Relaxed structures: Mg3Sb2

In Mg3Sb2, one Mg atom in 18 (7-fold site) was replaced by Li, Ag or In. All runs used one cell of 30 atoms, in which the atoms and the lattice relaxed.

Li substituting for Mg (7-fold site) in Mg3Sb2 (P-3m1), 1 in 18, relaxed in PBEsol (VASP):
{"group": "P31m", "cell": {"a": 7.887, "c": 14.26}, "sites": [["Li", "1a", 0, 0, 0.6817], ["Mg", "1a", 0, 0, 0.1826], ["Mg", "2b", "1/3", "2/3", 0.1835], ["Mg", "2b", "1/3", "2/3", 0.6793], ["Mg", "3c", 0, 0.3323, 0.9976], ["Mg", "3c", 0, 0.3357, 0.5068], ["Mg", "3c", 0, 0.6669, 0.3188], ["Mg", "3c", 0, 0.6723, 0.8141], ["Sb", "1a", 0, 0, 0.3886], ["Sb", "1a", 0, 0, 0.8904], ["Sb", "2b", "1/3", "2/3", 0.3893], ["Sb", "2b", "1/3", "2/3", 0.8862], ["Sb", "3c", 0, 0.6655, 0.1115], ["Sb", "3c", 0, 0.6703, 0.6112]]}

Ag substituting for Mg (7-fold site) in Mg3Sb2 (P-3m1), 1 in 18, relaxed in PBEsol (VASP):
{"group": "P31m", "cell": {"a": 7.847, "c": 14.385}, "sites": [["Ag", "1a", 0, 0, 0.2931], ["Mg", "1a", 0, 0, 0.8196], ["Mg", "2b", "1/3", "2/3", 0.3225], ["Mg", "2b", "1/3", "2/3", 0.8153], ["Mg", "3c", 0, 0.3198, 0.1869], ["Mg", "3c", 0, 0.3347, 0.6835], ["Mg", "3c", 0, 0.6578, 0.0023], ["Mg", "3c", 0, 0.6678, 0.4983], ["Sb", "1a", 0, 0, 0.0955], ["Sb", "1a", 0, 0, 0.6156], ["Sb", "2b", "1/3", "2/3", 0.1181], ["Sb", "2b", "1/3", "2/3", 0.6099], ["Sb", "3c", 0, 0.3186, 0.3889], ["Sb", "3c", 0, 0.3354, 0.8881]]}

In substituting for Mg (7-fold site) in Mg3Sb2 (P-3m1), 1 in 18, relaxed in PBEsol (VASP):
{"group": "P31m", "cell": {"a": 7.912, "c": 14.391}, "sites": [["In", "1a", 0, 0, 0.3092], ["Mg", "1a", 0, 0, 0.8176], ["Mg", "2b", "1/3", "2/3", 0.3163], ["Mg", "2b", "1/3", "2/3", 0.8156], ["Mg", "3c", 0, 0.3262, 0.5054], ["Mg", "3c", 0, 0.3403, 0.9981], ["Mg", "3c", 0, 0.6648, 0.6844], ["Mg", "3c", 0, 0.6665, 0.1826], ["Sb", "1a", 0, 0, 0.1039], ["Sb", "1a", 0, 0, 0.6146], ["Sb", "2b", "1/3", "2/3", 0.1125], ["Sb", "2b", "1/3", "2/3", 0.6108], ["Sb", "3c", 0, 0.6669, 0.888], ["Sb", "3c", 0, 0.6676, 0.3897]]}
